CaMgZn2Ga (I-4m2)

This crystal was built from CaMgZn2Al (I-4m2) by replacing Al by Ga.

Method
Our DFT code relaxed the cell in r2SCAN, with our DFT code's soft PAW datasets, plane waves to 500 eV, Gaussian smearing of 0.1 eV. A copy was also relaxed with the hybrid HSE06 (our DFT code), PBEsol (our DFT code) and the machine-learned potential PET-MAD-S 1.6.

Computing times, on virtual CPUs of a shared AMD EPYC server
Method | k-points | One run
r2SCAN (our DFT code) | 9×9×9 | 55 s on 1 CPU
PBEsol (our DFT code) | 9×9×9 | 35 s on 1 CPU
r2SCAN+D4 (VASP) | 9×9×9 | not given
HSE06 (our DFT code) | 7×7×7 | 54 s on 4 CPUs
HSE03 (our DFT code) | 7×7×7 | 52 s on 4 CPUs
PET-MAD-S 1.6 | n/a | under 1 s on 1 CPU
One run is the wall time to compute the 5-atom cell from scratch, at fixed geometry with those k-points, plus any analysis of its bands, orbitals and charges, which differs between methods.

HSE06 tends to make a metal's bands too wide and its moments too large, so a GGA is often nearer to measurement. The density of states is a broadened average over interpolated bands, and can be 20% or more from the value at the Fermi level itself.

Properties
Property | Method and value
Formation energy (eV/atom) | r2SCAN gives −0.287, HSE06 gives −0.247, PBEsol gives −0.259, PET-MAD-S 1.6 gives −0.323
Volume per atom (Å³) | r2SCAN gives 20.23, HSE06 gives 20.95, PBEsol gives 19.88, PET-MAD-S 1.6 gives 20.08
Bulk modulus (GPa) | PBEsol gives 54, PET-MAD-S 1.6 gives 54
Density of states at E_F (states/eV per atom) | r2SCAN gives 0.45, HSE06 gives 0.39, PBEsol gives 0.48
Highest phonon at Γ (cm⁻¹) | r2SCAN gives 251, HSE06 gives 238, PBEsol gives 254, PET-MAD-S 1.6 gives 249

It has no band gap in r2SCAN. It has none in HSE06 or HSE03 either.

Stability
At 0 K, r2SCAN finds no imaginary vibration at the zone centre, though HSE06 finds it unstable against strain.

Structure
{"space_group": "I-4m2 (No. 119)", "abc_angstrom": [4.236, 4.236, 11.27], "angles": [90, 90, 90], "sites": [["Mg", "2c", 0, 0.5, 0.25], ["Ga", "2d", 0.5, 0, 0.25], ["Ca", "2a", 0, 0, 0], ["Zn", "4e", 0, 0, 0.3916]]}